Crystal record: NaW2S4 (P2/m)

This crystal was modelled from NaCr2S4 (P2/m) by replacing Cr by W.

Method
VASP relaxed the cell in PBE, with PBE PAW potentials (Na_pv, S, W_sv), a 500 eV cutoff, Gaussian smearing of 0.1 eV. A copy was also relaxed with the machine-learned potential MACE-MPA-0 and r2SCAN (our DFT code).

Computing times, on virtual CPUs of a shared Intel Xeon (Granite Rapids) server
Method | k-points | One run
PBE (VASP) | 7×11×6 | not given
r2SCAN (our DFT code) | 7×11×6 | 2.1 min on 1 CPU
MACE-MPA-0 | n/a | under 1 s on 1 CPU
One run is the wall time to compute the 7-atom cell from scratch, at fixed geometry with those k-points, plus any analysis of its bands, orbitals and charges, which differs between methods.

A machine-learned potential finds that this structure, once disturbed, distorts and gains at least 180 meV per atom. The density of states is a broadened average over interpolated bands, and can be 20% or more from the value at the Fermi level itself. The formation energy's elemental references include the S8 molecule.

Structure
data_NaW2S4
_symmetry_space_group_name_H-M 'P2/m'
_symmetry_Int_Tables_number 10
_cell_length_a 5.598
_cell_length_b 3.267
_cell_length_c 7.495
_cell_angle_alpha 90
_cell_angle_beta 90.12
_cell_angle_gamma 90
loop_
_atom_site_label
_atom_site_fract_x
_atom_site_fract_y
_atom_site_fract_z
Na1 0 0 0.5
S1 0.3365 0 0.2099
S2 0.1658 0.5 0.7898
W1 0.5 0.5 0
W2 0 0 0

Properties
Property | Method and value
Formation energy (eV/atom) | PBE gives −0.614, MACE-MPA-0 gives −0.633, r2SCAN gives −0.731
Volume per atom (Å³) | PBE gives 19.58, MACE-MPA-0 gives 19.08, r2SCAN gives 19.36
Bulk modulus (GPa) | MACE-MPA-0 gives 41
Density of states at E_F (states/eV per atom) | PBE gives 0.61, r2SCAN gives 0.57

It has no band gap in PBE, and the states at the Fermi level are mainly W d and S p.

Stability
At 0 K, MACE-MPA-0 finds it unstable, with imaginary vibration at the zone centre (down to 187i cm⁻¹).